Crystal record: MgMnAu4Zn2 (P4/mmm)

This crystal was built from MnAu2Zn (Fm-3m) by replacing 50% of the Mn by Fe in an ordered pattern, then replacing Fe by Mg.

Method
Structure relaxed by r2SCAN in the program VASP. Relaxed separately: PBEsol (VASP).

Computing times, on virtual CPUs of a shared Intel Xeon server
Method | k-points | One run
r2SCAN (VASP) | 9×9×6 | not given
r2SCAN (GPAW) | 9×9×6 | 4.1 min on 8 CPUs
PBEsol (VASP) | 9×9×6 | not given
PBEsol+DMFT (w2dynamics) | 10×10×6 | not given
One run is the wall time to compute the 8-atom cell from scratch, at fixed geometry with those k-points, plus any analysis of its bands, orbitals and charges, which differs between methods. DMFT's k-points and times are for primitive cells, which can have fewer atoms, and one run covers its bands and all the iterations of its loop.

The formation energy's elemental references include antiferromagnetic fcc Mn. The density of states is a broadened average over interpolated bands, and can be 20% or more from the value at the Fermi level itself. Bulk MgMnAu4Zn2 was computed with parallel spins. At its relaxed geometry under PBEsol, one antiparallel start ends about 30 meV per magnetic atom higher, and no other order was tried.

Properties
Method | Formation energy (eV/atom) | Spin moment per atom (μB) | Volume per atom (Å³) | Density of states at E_F (states/eV per atom)
r2SCAN | −0.361 | 0.54 | 16.25 | 0.29
PBEsol | −0.265 | 0.50 | 15.79 | 0.35

It has no band gap in r2SCAN. The machine-learned potential PET-OMat-S has no result, as it relaxes the crystal to another structure. Dynamical mean-field theory (PBEsol+DMFT in w2dynamics; U = 6 eV and J = 0.76 eV on Mn d) describes the paramagnet at 600 K. Such results depend on U and J. The paramagnet is a metal whose carriers scatter strongly off the large moments of Mn, so no mass enhancement is given. It has unscreened d moments of up to 3.7 μB.

Structure
The crystal is tetragonal (P4/mmm). Its primitive cell in POSCAR format:
MgMnAu4Zn2
1.0
0 -3.1824 -3.1824
0 -3.1824 3.1824
-6.4177 0 0
Mn Mg Zn Au
1 1 2 4
Direct
0 0 0
0.5 0.5 0.5
0 0 0.5
0.5 0.5 0
0.5 0 0.7524
0 0.5 0.2476
0.5 0 0.2476
0 0.5 0.7524